Relaxed structures: HfTiO4

In HfTiO4, one O atom in 20 (next to 2 Hf and 1 Ti) was replaced by N, F or Cl. All runs used one cell of 30 atoms, in which the atoms and the lattice relaxed.

N substituting for O (next to 2 Hf and 1 Ti) in HfTiO4 (I-4m2), 1 in 20, spin-polarized, relaxed in PBE (Quantum ESPRESSO):
30
Lattice="-5.9346 -1.9565 5.0735 1.9794 -5.8734 5.0735 5.9346 1.9565 5.0735" pbc="T T T"
Hf 1.922 0.006 2.558
O -1.978 -1.957 3.05
O 2.006 -1.956 3.074
O 1.979 -3.916 4.687
O 1.944 -0.005 4.706
Ti -1.978 -1.957 5.089
Ti 1.948 -1.968 5.075
Ti -5.903 -1.946 5.075
O 0.045 -1.972 5.436
O -4 -1.942 5.436
O 3.995 -1.957 5.45
O 1.943 -5.849 7.044
O 2.015 -1.983 7.044
N -1.978 -1.957 7.091
Hf -0.021 -5.884 7.596
Hf 0.057 -1.964 7.632
Hf 3.979 -1.948 7.596
O -0.034 -3.921 8.166
O 3.992 -3.91 8.166
O 0.011 -5.896 9.785
O 0.035 -1.953 9.779
O 3.947 -1.936 9.785
Ti -0.018 -3.908 10.158
Ti 3.976 -3.923 10.158
O 1.979 -3.916 10.524
O 5.898 -3.918 10.524
O 0.01 -3.905 12.14
O 3.948 -3.927 12.14
Hf 1.979 -3.916 12.655
O 1.952 -5.876 13.221

F substituting for O (next to 2 Hf and 1 Ti) in HfTiO4 (I-4m2), 1 in 20, spin-polarized, relaxed in PBE (Quantum ESPRESSO):
30
Lattice="-5.9506 -1.9668 5.0936 1.9849 -5.9046 5.0936 5.9506 1.9668 5.0936" pbc="T T T"
Hf 1.87 -0.018 2.56
O 1.951 -1.978 3.092
O 1.985 -3.937 4.702
O 1.941 -0.019 4.729
Ti -1.983 -1.968 4.933
Ti 2.122 -1.967 5.078
O 3.976 -1.959 5.43
O -3.755 -1.97 5.626
O -0.211 -1.966 5.626
O 1.945 -5.901 7.061
O 2.024 -1.972 7.061
Hf -0.037 -5.866 7.616
F -1.983 -1.968 7.552
Hf 4.006 -2.007 7.616
Hf 0.114 -1.95 7.653
O 3.967 -0.001 8.112
O 3.931 -3.961 8.163
O 0.038 -3.912 8.163
O 0.033 0.009 8.185
O -0.001 -5.901 9.723
O 3.97 -1.972 9.723
O 0.043 -1.95 9.822
Ti 3.913 -3.954 10.163
Ti 0.056 -3.919 10.163
Ti 7.798 -3.939 10.172
O 5.944 -3.948 10.524
O 1.985 -3.937 10.556
O 0.013 -3.976 12.161
O 3.956 -3.897 12.161
Hf 1.985 -3.937 12.728
